Computed properties of La2Co2Pb3GeSi2 (C2)

This crystal was derived from LaPdGe2Si (I4mm) by replacing Pd by Co, then replacing 75% of the Ge by Pb in an ordered pattern.

The geometry is from r2SCAN (500 eV cutoff) under symmetry constraints. Values from the hybrid HSE06, PBEsol and the machine-learned potential MACE-MPA-0 follow a separate relaxation.

Computing times, on virtual CPUs of a shared AMD EPYC server
Method | k-points | One run
r2SCAN | 6×6×5 | 2.8 min on 1 CPU
PBEsol | 6×6×5 | 1.7 min on 1 CPU
HSE06 | 6×6×5 | 2.4 min on 6 CPUs
MACE-MPA-0 | n/a | under 1 s on 1 CPU
One run is the wall time to compute the 10-atom cell from scratch, at fixed geometry with those k-points, plus any analysis of its bands, orbitals and charges, which differs between methods.

The properties listed below are for a state with no moment on Co. HSE06 tends to make a metal's bands too wide and its moments too large, so a GGA is often nearer to measurement. The density of states is a broadened average over interpolated bands, and can be 20% or more from the value at the Fermi level itself.

Property | r2SCAN | HSE06 | PBEsol | MACE-MPA-0
Formation energy (eV/atom) | −0.327 | −0.257 | −0.381 | −0.279
Volume per atom (Å³) | 21.79 | 21.38 | 21.14 | 22.51
Bulk modulus (GPa) | 79 | n/a | 85 | 72
Density of states within 0.4 eV of E_F (states/eV per atom) | 0.40 | 0.29 | 0.42 | n/a
Shear modulus (GPa) | 41 | n/a | 44 | 24
Debye temperature from elasticity (K) | 259 | n/a | 265 | 201

It has no band gap in r2SCAN. It has none in HSE06 either.

At 0 K, PBEsol finds no imaginary vibration at the zone centre. Its r2SCAN energy of mixing from LaCoGe2Si and LaCoPb2Si in the I4mm structure is +24 meV/atom.

The crystal is monoclinic (C2). Its primitive cell in fractional coordinates:
a, b, c = 6.103, 6.103, 6.505 Å; α, β, γ = 88.84°, 91.16°, 64.17°
Si 0.0609 0.0634 0.5012
Si 0.5634 0.5609 0.9988
Pb 0.4985 0.9985 0.75
Pb 0.9981 0.4981 0.25
Pb 0.5039 0.0039 0.25
Ge 0.0023 0.5023 0.75
Co 0.3366 0.3717 0.982
Co 0.8717 0.8366 0.518
La 0.0127 0.0128 0.9861
La 0.5128 0.5127 0.5139